Relaxed structures: GeSi3

One point defect at a time was put into strained GeSi3: Si vacancy (site 3 of 3); Si-on-Ge antisite; Si interstitial. The perfect cell has 32 atoms. Its lattice was held, and the atoms relaxed.

GeSi3 (Pmm2), under +1% of biaxial strain in the (100) plane ({110} on the underlying cubic axes), relaxed in PBEsol (GPAW):
{"group": "Pmm2", "cell": {"a": 3.874, "b": 3.917, "c": 5.534}, "sites": [["Ge", "1d", 0.5, 0.5, 0.0008], ["Si", "1a", 0, 0, 0.5007], ["Si", "1b", 0, 0.5, 0.7436], ["Si", "1c", 0.5, 0, 0.2549]]}

A neutral Si vacancy (site 3 of 3) in GeSi3 (Pmm2), under +1% of biaxial strain in the (100) plane ({110} on the underlying cubic axes), 32-atom cell, relaxed in PBEsol (GPAW):
{"group": "Fmm2", "cell": {"a": 15.496, "b": 15.669, "c": 11.068}, "sites": [["Ge", "8d", 0.1016, 0, 0.1274], ["Ge", "8d", 0.1304, 0, 0.6268], ["Ge", "16e", 0.1248, 0.2476, 0.124], ["Si", "4a", 0, 0, 0.7524], ["Si", "8b", 0.25, 0.25, 0.2542], ["Si", "8c", 0, 0.1193, 0.3776], ["Si", "8c", 0, 0.128, 0.8709], ["Si", "8c", 0, 0.2436, 0.2528], ["Si", "8d", 0.2377, 0, 0.2509], ["Si", "16e", 0.1235, 0.1231, 0.9956], ["Si", "16e", 0.1247, 0.1246, 0.499], ["Si", "16e", 0.2486, 0.1237, 0.3747]]}

A neutral Si-on-Ge antisite in GeSi3 (Pmm2), under +1% of biaxial strain in the (100) plane ({110} on the underlying cubic axes), 32-atom cell, relaxed in PBEsol (GPAW):
{"group": "Fmm2", "cell": {"a": 15.496, "b": 15.669, "c": 11.068}, "sites": [["Ge", "4a", 0, 0, 0.7496], ["Ge", "8b", 0.25, 0.25, 0.2496], ["Ge", "8c", 0, 0.2495, 0.2496], ["Ge", "8d", 0.2495, 0, 0.2495], ["Si", "4a", 0, 0, 0.2497], ["Si", "8c", 0, 0.123, 0.1246], ["Si", "8c", 0, 0.1253, 0.6225], ["Si", "8d", 0.123, 0, 0.3762], ["Si", "8d", 0.1253, 0, 0.8782], ["Si", "16e", 0.1247, 0.1248, 0.4991], ["Si", "16e", 0.1248, 0.1247, 0.0002], ["Si", "16e", 0.1248, 0.2498, 0.8785], ["Si", "16e", 0.2498, 0.1249, 0.6222]]}

A neutral Si interstitial in GeSi3 (Pmm2), under +1% of biaxial strain in the (100) plane ({110} on the underlying cubic axes), 32-atom cell, relaxed in PBEsol (GPAW) (doubtful: the result may have an error that comes from the set-up or the analysis):
33
Lattice="0 5.5341 -7.7482 0 5.5341 7.7482 7.8347 5.5341 0" pbc="T T T"
Ge 1.959 5.639 -5.925
Si 3.931 6.997 -5.861
Si 7.81 8.349 -3.954
Si 5.861 9.682 -3.95
Si 3.917 8.354 -3.937
Ge 5.793 5.519 -1.996
Ge 1.959 5.629 -1.996
Si 7.739 6.943 -1.996
Si 3.927 7.02 -1.996
Ge 5.959 11.053 -1.996
Si 7.825 12.554 -1.996
Si 0.001 8.354 -0.054
Si 3.917 8.354 -0.054
Si 3.942 2.815 -0.038
Si 1.959 4.184 0.006
Si 7.81 8.349 -0.038
Si 1.959 9.669 -0.037
Si 5.861 9.682 -0.041
Ge 1.959 5.639 1.934
Ge 5.876 5.586 1.879
Si 3.931 6.997 1.869
Si 7.821 6.997 1.888
Ge 5.876 11.12 1.879
Si 7.821 12.531 1.869
Si 0.001 2.819 3.811
Si 1.959 4.135 3.794
Si 3.942 8.349 3.794
Si 1.959 9.719 3.751
Si 5.891 9.682 3.798
Ge 1.959 5.525 5.752
Si 4.013 6.943 5.752
Si 1.959 8.284 5.752
Si 5.891 9.682 7.707
